Relaxed structures: La3MnGaS7

In La3MnGaS7, one S atom in 14 (site 1 of 3) was replaced by P, As or Se. All runs used one cell of 24 atoms, in which the atoms and the lattice relaxed.

La3MnGaS7 (P63), spin-polarized, not the ground state, relaxed in HSE12s:
{"group": "P6_3", "cell": {"a": 10.233, "c": 6.124}, "sites": [["Ga", "2b", "1/3", "2/3", 0.5848], ["La", "6c", 0.1399, 0.3758, 0.0052], ["Mn", "2a", 0, 0, 0.217], ["S", "2b", "1/3", "2/3", 0.2192], ["S", "6c", 0.0901, 0.2366, 0.4564], ["S", "6c", 0.1011, 0.583, 0.735]]}

P substituting for S (site 1 of 3) in La3MnGaS7 (P63), 1 in 14, spin-polarized, not the ground state, relaxed in r2SCAN:
{"group": "P3", "cell": {"a": 10.238, "c": 6.167}, "sites": [["Ga", "1b", "1/3", "2/3", 0.4238], ["Ga", "1c", "2/3", "1/3", 0.9093], ["La", "3d", 0.1441, 0.7625, 0.9969], ["La", "3d", 0.3779, 0.1392, 0.4913], ["Mn", "1a", 0, 0, 0.2856], ["Mn", "1a", 0, 0, 0.7866], ["P", "1b", "1/3", "2/3", 0.7858], ["S", "1c", "2/3", "1/3", 0.2739], ["S", "3d", 0.086, 0.8591, 0.5442], ["S", "3d", 0.0985, 0.5166, 0.2668], ["S", "3d", 0.2284, 0.0866, 0.0428], ["S", "3d", 0.5172, 0.4162, 0.7625]]}

P substituting for S (site 1 of 3) in La3MnGaS7 (P63), 1 in 14, spin-polarized, not the ground state, relaxed in PBEsol:
{"group": "P3", "cell": {"a": 10.134, "c": 5.951}, "sites": [["Ga", "1b", "1/3", "2/3", 0.4273], ["Ga", "1c", "2/3", "1/3", 0.9135], ["La", "3d", 0.1422, 0.7623, 0.0032], ["La", "3d", 0.3755, 0.1375, 0.4987], ["Mn", "1a", 0, 0, 0.277], ["Mn", "1a", 0, 0, 0.7782], ["P", "1b", "1/3", "2/3", 0.8], ["S", "1c", "2/3", "1/3", 0.2887], ["S", "3d", 0.0834, 0.8586, 0.5304], ["S", "3d", 0.0949, 0.5128, 0.2703], ["S", "3d", 0.2258, 0.0841, 0.0286], ["S", "3d", 0.5139, 0.4163, 0.7668]]}

P substituting for S (site 1 of 3) in La3MnGaS7 (P63), 1 in 14, spin-polarized, not the ground state, relaxed in r2SCAN+rVV10:
{"group": "P3", "cell": {"a": 10.195, "c": 6.11}, "sites": [["Ga", "1a", 0, 0, 0.5753], ["Ga", "1b", "1/3", "2/3", 0.0884], ["La", "3d", 0.0442, 0.5708, 0.5057], ["La", "3d", 0.2859, 0.097, 0.0005], ["Mn", "1c", "2/3", "1/3", 0.2183], ["Mn", "1c", "2/3", "1/3", 0.7189], ["P", "1a", 0, 0, 0.2111], ["S", "1b", "1/3", "2/3", 0.7218], ["S", "3d", 0.0865, 0.8499, 0.7304], ["S", "3d", 0.184, 0.4327, 0.2339], ["S", "3d", 0.4379, 0.1912, 0.4619], ["S", "3d", 0.5239, 0.4207, 0.9635]]}

As substituting for S (site 1 of 3) in La3MnGaS7 (P63), 1 in 14, spin-polarized, not the ground state, relaxed in r2SCAN:
{"group": "P3", "cell": {"a": 10.256, "c": 6.202}, "sites": [["As", "1a", 0, 0, 0.2196], ["Ga", "1a", 0, 0, 0.5915], ["Ga", "1b", "1/3", "2/3", 0.0904], ["La", "3d", 0.0447, 0.5735, 0.5078], ["La", "3d", 0.2907, 0.0962, 0.9992], ["Mn", "1c", "2/3", "1/3", 0.2135], ["Mn", "1c", "2/3", "1/3", 0.7105], ["S", "1b", "1/3", "2/3", 0.7271], ["S", "3d", 0.084, 0.8485, 0.7395], ["S", "3d", 0.1828, 0.4353, 0.2386], ["S", "3d", 0.4385, 0.1914, 0.4523], ["S", "3d", 0.5239, 0.4194, 0.9523]]}

As substituting for S (site 1 of 3) in La3MnGaS7 (P63), 1 in 14, spin-polarized, not the ground state, relaxed in PBEsol:
{"group": "P3", "cell": {"a": 10.164, "c": 5.969}, "sites": [["As", "1a", 0, 0, 0.2027], ["Ga", "1a", 0, 0, 0.5861], ["Ga", "1b", "1/3", "2/3", 0.0853], ["La", "3d", 0.0421, 0.5741, 0.4987], ["La", "3d", 0.2914, 0.0944, 0.992], ["Mn", "1c", "2/3", "1/3", 0.2219], ["Mn", "1c", "2/3", "1/3", 0.721], ["S", "1b", "1/3", "2/3", 0.7107], ["S", "3d", 0.0826, 0.8437, 0.7347], ["S", "3d", 0.1789, 0.4325, 0.2338], ["S", "3d", 0.4425, 0.1907, 0.4684], ["S", "3d", 0.5234, 0.4153, 0.9703]]}

As substituting for S (site 1 of 3) in La3MnGaS7 (P63), 1 in 14, spin-polarized, not the ground state, relaxed in r2SCAN+rVV10:
{"group": "P3", "cell": {"a": 10.216, "c": 6.137}, "sites": [["As", "1a", 0, 0, 0.2159], ["Ga", "1a", 0, 0, 0.5903], ["Ga", "1c", "2/3", "1/3", 0.088], ["La", "3d", 0.0969, 0.8056, 0.9965], ["La", "3d", 0.4718, 0.0442, 0.5044], ["Mn", "1b", "1/3", "2/3", 0.2177], ["Mn", "1b", "1/3", "2/3", 0.7153], ["S", "1c", "2/3", "1/3", 0.7223], ["S", "3d", 0.1027, 0.5225, 0.9595], ["S", "3d", 0.19, 0.7531, 0.4589], ["S", "3d", 0.2371, 0.0854, 0.7363], ["S", "3d", 0.4337, 0.2509, 0.235]]}

Se substituting for S (site 1 of 3) in La3MnGaS7 (P63), 1 in 14, spin-polarized, not the ground state, relaxed in r2SCAN:
{"group": "P3", "cell": {"a": 10.293, "c": 6.14}, "sites": [["Ga", "1a", 0, 0, 0.6001], ["Ga", "1b", "1/3", "2/3", 0.085], ["La", "3d", 0.0424, 0.5714, 0.5028], ["La", "3d", 0.2962, 0.097, 0.9991], ["Mn", "1c", "2/3", "1/3", 0.2204], ["Mn", "1c", "2/3", "1/3", 0.7173], ["S", "1b", "1/3", "2/3", 0.7193], ["S", "3d", 0.0831, 0.8493, 0.7386], ["S", "3d", 0.1836, 0.4355, 0.2344], ["S", "3d", 0.4332, 0.1875, 0.4561], ["S", "3d", 0.5203, 0.4203, 0.9555], ["Se", "1a", 0, 0, 0.2202]]}

Se substituting for S (site 1 of 3) in La3MnGaS7 (P63), 1 in 14, spin-polarized, not the ground state, relaxed in PBEsol:
{"group": "P3", "cell": {"a": 10.172, "c": 5.982}, "sites": [["Ga", "1b", "1/3", "2/3", 0.4012], ["Ga", "1c", "2/3", "1/3", 0.9181], ["La", "3d", 0.1333, 0.7646, 0.0064], ["La", "3d", 0.3741, 0.1372, 0.5027], ["Mn", "1a", 0, 0, 0.2728], ["Mn", "1a", 0, 0, 0.7701], ["S", "1c", "2/3", "1/3", 0.2919], ["S", "3d", 0.087, 0.8528, 0.5351], ["S", "3d", 0.0957, 0.5131, 0.2636], ["S", "3d", 0.2341, 0.0862, 0.0354], ["S", "3d", 0.5145, 0.416, 0.7683], ["Se", "1b", "1/3", "2/3", 0.7897]]}

Se substituting for S (site 1 of 3) in La3MnGaS7 (P63), 1 in 14, spin-polarized, not the ground state, relaxed in r2SCAN+rVV10:
{"group": "P3", "cell": {"a": 10.256, "c": 6.077}, "sites": [["Ga", "1a", 0, 0, 0.5985], ["Ga", "1b", "1/3", "2/3", 0.0829], ["La", "3d", 0.042, 0.5707, 0.4999], ["La", "3d", 0.2964, 0.0975, 0.9962], ["Mn", "1c", "2/3", "1/3", 0.2244], ["Mn", "1c", "2/3", "1/3", 0.7217], ["S", "1b", "1/3", "2/3", 0.7148], ["S", "3d", 0.0843, 0.8491, 0.7354], ["S", "3d", 0.1835, 0.434, 0.2312], ["S", "3d", 0.4317, 0.1862, 0.4627], ["S", "3d", 0.5189, 0.4205, 0.9623], ["Se", "1a", 0, 0, 0.2161]]}

Se substituting for S (site 1 of 3) in La3MnGaS7 (P63), 1 in 14, spin-polarized, not the ground state, relaxed in HSE12s:
{"group": "P3", "cell": {"a": 10.281, "c": 6.146}, "sites": [["Ga", "1a", 0, 0, 0.5997], ["Ga", "1b", "1/3", "2/3", 0.0844], ["La", "3d", 0.0427, 0.573, 0.5031], ["La", "3d", 0.296, 0.0955, 0.9994], ["Mn", "1c", "2/3", "1/3", 0.2167], ["Mn", "1c", "2/3", "1/3", 0.7138], ["S", "1b", "1/3", "2/3", 0.7192], ["S", "3d", 0.0812, 0.8486, 0.7407], ["S", "3d", 0.1829, 0.4367, 0.2361], ["S", "3d", 0.4313, 0.1856, 0.4552], ["S", "3d", 0.5184, 0.4202, 0.9546], ["Se", "1a", 0, 0, 0.2202]]}

Se substituting for S (site 1 of 3) in La3MnGaS7 (P63), 1 in 14, spin-polarized, not the ground state, relaxed in HSE06:
{"group": "P3", "cell": {"a": 10.273, "c": 6.146}, "sites": [["Ga", "1a", 0, 0, 0.6004], ["Ga", "1b", "1/3", "2/3", 0.0851], ["La", "3d", 0.0424, 0.572, 0.5033], ["La", "3d", 0.2962, 0.0965, 0.9996], ["Mn", "1c", "2/3", "1/3", 0.2171], ["Mn", "1c", "2/3", "1/3", 0.7142], ["S", "1b", "1/3", "2/3", 0.719], ["S", "3d", 0.082, 0.8485, 0.7412], ["S", "3d", 0.1828, 0.4358, 0.2367], ["S", "3d", 0.4319, 0.1865, 0.4542], ["S", "3d", 0.5193, 0.4206, 0.9535], ["Se", "1a", 0, 0, 0.2201]]}
